Relaxed structures: TaSn2S4Se2

In TaSn2S4Se2, one Sn atom in 8 was replaced by Al, Ga or Pb. All runs used one cell of 36 atoms, in which the atoms and the lattice relaxed.

TaSn2S4Se2 (P-3m1), relaxed in r2SCAN+rVV10:
{"group": "P-3m1", "cell": {"a": 3.62, "c": 18.156}, "sites": [["S", "2d", "1/3", "2/3", 0.0775], ["S", "2d", "1/3", "2/3", 0.4163], ["Se", "2d", "1/3", "2/3", 0.7557], ["Sn", "2c", 0, 0, 0.3345], ["Ta", "1a", 0, 0, 0]]}

Al substituting for Sn in TaSn2S4Se2 (P-3m1), 1 in 8, relaxed in r2SCAN+D3(BJ):
{"group": "P3m1", "cell": {"a": 7.178, "c": 18.091}, "sites": [["Al", "1a", 0, 0, 0.6612], ["S", "1b", "1/3", "2/3", 0.0774], ["S", "1b", "1/3", "2/3", 0.4179], ["S", "1c", "2/3", "1/3", 0.5827], ["S", "1c", "2/3", "1/3", 0.9206], ["S", "3d", 0.1608, 0.3216, 0.5866], ["S", "3d", 0.1665, 0.3331, 0.921], ["S", "3d", 0.3331, 0.1665, 0.4178], ["S", "3d", 0.3335, 0.1668, 0.0777], ["Se", "1b", "1/3", "2/3", 0.7582], ["Se", "1c", "2/3", "1/3", 0.2446], ["Se", "3d", 0.1667, 0.3335, 0.2445], ["Se", "3d", 0.3181, 0.159, 0.7538], ["Sn", "1a", 0, 0, 0.3356], ["Sn", "3d", 0.0002, 0.5001, 0.3358], ["Sn", "3d", 0.0002, 0.5001, 0.6645], ["Ta", "1a", 0, 0, 0.9992], ["Ta", "3d", 0.5003, 0.0006, 0.9991]]}

Al substituting for Sn in TaSn2S4Se2 (P-3m1), 1 in 8, relaxed in rVV10:
{"group": "P3m1", "cell": {"a": 7.309, "c": 18.034}, "sites": [["Al", "1a", 0, 0, 0.658], ["S", "1b", "1/3", "2/3", 0.0787], ["S", "1b", "1/3", "2/3", 0.421], ["S", "1c", "2/3", "1/3", 0.5794], ["S", "1c", "2/3", "1/3", 0.9201], ["S", "3d", 0.1602, 0.3204, 0.5835], ["S", "3d", 0.1665, 0.333, 0.9206], ["S", "3d", 0.333, 0.1665, 0.4209], ["S", "3d", 0.3336, 0.1668, 0.079], ["Se", "1b", "1/3", "2/3", 0.7598], ["Se", "1c", "2/3", "1/3", 0.2428], ["Se", "3d", 0.1668, 0.3336, 0.2426], ["Se", "3d", 0.3147, 0.1574, 0.7551], ["Sn", "1a", 0, 0, 0.3364], ["Sn", "3d", 0.0002, 0.5001, 0.3368], ["Sn", "3d", 0.5, 0.0001, 0.6634], ["Ta", "1a", 0, 0, 0.9997], ["Ta", "3d", 0.5004, 0.0007, 0.9995]]}

Al substituting for Sn in TaSn2S4Se2 (P-3m1), 1 in 8, relaxed in r2SCAN+rVV10:
{"group": "P3m1", "cell": {"a": 7.183, "c": 18.143}, "sites": [["Al", "1a", 0, 0, 0.6613], ["S", "1b", "1/3", "2/3", 0.0774], ["S", "1b", "1/3", "2/3", 0.4176], ["S", "1c", "2/3", "1/3", 0.583], ["S", "1c", "2/3", "1/3", 0.9208], ["S", "3d", 0.1608, 0.3217, 0.5868], ["S", "3d", 0.1665, 0.3331, 0.9212], ["S", "3d", 0.3331, 0.1665, 0.4175], ["S", "3d", 0.3335, 0.1668, 0.0776], ["Se", "1b", "1/3", "2/3", 0.7582], ["Se", "1c", "2/3", "1/3", 0.2446], ["Se", "3d", 0.1667, 0.3335, 0.2444], ["Se", "3d", 0.3183, 0.1591, 0.7539], ["Sn", "1a", 0, 0, 0.3354], ["Sn", "3d", 0.0002, 0.5001, 0.3356], ["Sn", "3d", 0.0002, 0.5001, 0.6646], ["Ta", "1a", 0, 0, 0.9993], ["Ta", "3d", 0.5002, 0.0005, 0.9991]]}

Ga substituting for Sn in TaSn2S4Se2 (P-3m1), 1 in 8, relaxed in r2SCAN+D3(BJ):
{"group": "P3m1", "cell": {"a": 7.184, "c": 18.099}, "sites": [["Ga", "1a", 0, 0, 0.6604], ["S", "1b", "1/3", "2/3", 0.0775], ["S", "1b", "1/3", "2/3", 0.4178], ["S", "1c", "2/3", "1/3", 0.5829], ["S", "1c", "2/3", "1/3", 0.9209], ["S", "3d", 0.1627, 0.3255, 0.5858], ["S", "3d", 0.1666, 0.3331, 0.9213], ["S", "3d", 0.3331, 0.1666, 0.4176], ["S", "3d", 0.3334, 0.1667, 0.0778], ["Se", "1b", "1/3", "2/3", 0.758], ["Se", "1c", "2/3", "1/3", 0.2446], ["Se", "3d", 0.1667, 0.3335, 0.2445], ["Se", "3d", 0.3222, 0.1611, 0.7545], ["Sn", "1a", 0, 0, 0.3355], ["Sn", "3d", 0.0001, 0.5001, 0.3357], ["Sn", "3d", 0.0003, 0.5002, 0.6646], ["Ta", "1a", 0, 0, 0.9993], ["Ta", "3d", 0.5004, 0.0007, 0.9993]]}

Ga substituting for Sn in TaSn2S4Se2 (P-3m1), 1 in 8, relaxed in rVV10:
{"group": "P3m1", "cell": {"a": 7.319, "c": 18.034}, "sites": [["Ga", "1a", 0, 0, 0.6557], ["S", "1b", "1/3", "2/3", 0.0788], ["S", "1b", "1/3", "2/3", 0.4208], ["S", "1c", "2/3", "1/3", 0.5799], ["S", "1c", "2/3", "1/3", 0.9205], ["S", "3d", 0.1636, 0.3271, 0.5821], ["S", "3d", 0.1666, 0.3331, 0.9209], ["S", "3d", 0.333, 0.1665, 0.4207], ["S", "3d", 0.3335, 0.1667, 0.0791], ["Se", "1b", "1/3", "2/3", 0.7597], ["Se", "1c", "2/3", "1/3", 0.2429], ["Se", "3d", 0.1668, 0.3335, 0.2427], ["Se", "3d", 0.3193, 0.1596, 0.756], ["Sn", "1a", 0, 0, 0.3363], ["Sn", "3d", 0, 0.5, 0.6639], ["Sn", "3d", 0.0002, 0.5001, 0.3366], ["Ta", "1a", 0, 0, 0.9998], ["Ta", "3d", 0.5005, 0.001, 0.9999]]}

Ga substituting for Sn in TaSn2S4Se2 (P-3m1), 1 in 8, relaxed in r2SCAN+rVV10:
{"group": "P3m1", "cell": {"a": 7.189, "c": 18.148}, "sites": [["Ga", "1a", 0, 0, 0.6604], ["S", "1b", "1/3", "2/3", 0.0774], ["S", "1b", "1/3", "2/3", 0.4175], ["S", "1c", "2/3", "1/3", 0.5831], ["S", "1c", "2/3", "1/3", 0.9211], ["S", "3d", 0.1628, 0.3256, 0.586], ["S", "3d", 0.1666, 0.3331, 0.9214], ["S", "3d", 0.3331, 0.1666, 0.4174], ["S", "3d", 0.3334, 0.1667, 0.0776], ["Se", "1b", "1/3", "2/3", 0.758], ["Se", "1c", "2/3", "1/3", 0.2446], ["Se", "3d", 0.1667, 0.3335, 0.2444], ["Se", "3d", 0.322, 0.161, 0.7546], ["Sn", "1a", 0, 0, 0.3353], ["Sn", "3d", 0.0001, 0.5001, 0.3355], ["Sn", "3d", 0.0003, 0.5001, 0.6648], ["Ta", "1a", 0, 0, 0.9994], ["Ta", "3d", 0.5003, 0.0006, 0.9993]]}

Pb substituting for Sn in TaSn2S4Se2 (P-3m1), 1 in 8, relaxed in r2SCAN+D3(BJ):
{"group": "P3m1", "cell": {"a": 7.26, "c": 18.122}, "sites": [["Pb", "1a", 0, 0, 0.6657], ["S", "1b", "1/3", "2/3", 0.0776], ["S", "1b", "1/3", "2/3", 0.4158], ["S", "1c", "2/3", "1/3", 0.5835], ["S", "1c", "2/3", "1/3", 0.9235], ["S", "3d", 0.1668, 0.3335, 0.923], ["S", "3d", 0.1724, 0.3447, 0.5816], ["S", "3d", 0.333, 0.1665, 0.0776], ["S", "3d", 0.3334, 0.1667, 0.416], ["Se", "1b", "1/3", "2/3", 0.7559], ["Se", "1c", "2/3", "1/3", 0.2444], ["Se", "3d", 0.1666, 0.3331, 0.2444], ["Se", "3d", 0.3443, 0.1722, 0.7572], ["Sn", "1a", 0, 0, 0.3347], ["Sn", "3d", 0, 0.5, 0.3345], ["Sn", "3d", 0.0007, 0.5004, 0.6649], ["Ta", "1a", 0, 0, 0.0001], ["Ta", "3d", 0.5, 0.0001, 0.0004]]}

Pb substituting for Sn in TaSn2S4Se2 (P-3m1), 1 in 8, relaxed in rVV10:
{"group": "P3m1", "cell": {"a": 7.401, "c": 17.985}, "sites": [["Pb", "1a", 0, 0, 0.6656], ["S", "1b", "1/3", "2/3", 0.0785], ["S", "1b", "1/3", "2/3", 0.4191], ["S", "1c", "2/3", "1/3", 0.5796], ["S", "1c", "2/3", "1/3", 0.9225], ["S", "3d", 0.1667, 0.3335, 0.9222], ["S", "3d", 0.1723, 0.3445, 0.5779], ["S", "3d", 0.3329, 0.1665, 0.0789], ["S", "3d", 0.3334, 0.1667, 0.4195], ["Se", "1b", "1/3", "2/3", 0.7577], ["Se", "1c", "2/3", "1/3", 0.2423], ["Se", "3d", 0.1666, 0.3331, 0.2423], ["Se", "3d", 0.3467, 0.1733, 0.7594], ["Sn", "1a", 0, 0, 0.3357], ["Sn", "3d", 0, 0.5, 0.3355], ["Sn", "3d", 0.001, 0.5005, 0.6633], ["Ta", "1a", 0, 0, 0], ["Ta", "3d", 0.5006, 0.0012, 0.0007]]}

Pb substituting for Sn in TaSn2S4Se2 (P-3m1), 1 in 8, relaxed in r2SCAN+rVV10:
{"group": "P3m1", "cell": {"a": 7.264, "c": 18.158}, "sites": [["Pb", "1a", 0, 0, 0.666], ["S", "1b", "1/3", "2/3", 0.0774], ["S", "1b", "1/3", "2/3", 0.4155], ["S", "1c", "2/3", "1/3", 0.5837], ["S", "1c", "2/3", "1/3", 0.9233], ["S", "3d", 0.1667, 0.3334, 0.9231], ["S", "3d", 0.1724, 0.3448, 0.5818], ["S", "3d", 0.3331, 0.1666, 0.0776], ["S", "3d", 0.3334, 0.1667, 0.4158], ["Se", "1b", "1/3", "2/3", 0.7561], ["Se", "1c", "2/3", "1/3", 0.2443], ["Se", "3d", 0.1666, 0.3332, 0.2442], ["Se", "3d", 0.3443, 0.1721, 0.7574], ["Sn", "1a", 0, 0, 0.3344], ["Sn", "3d", 0, 0.5, 0.3343], ["Sn", "3d", 0.0008, 0.5004, 0.6652], ["Ta", "1a", 0, 0, 0.0001], ["Ta", "3d", 0.5003, 0.0005, 0.0004]]}
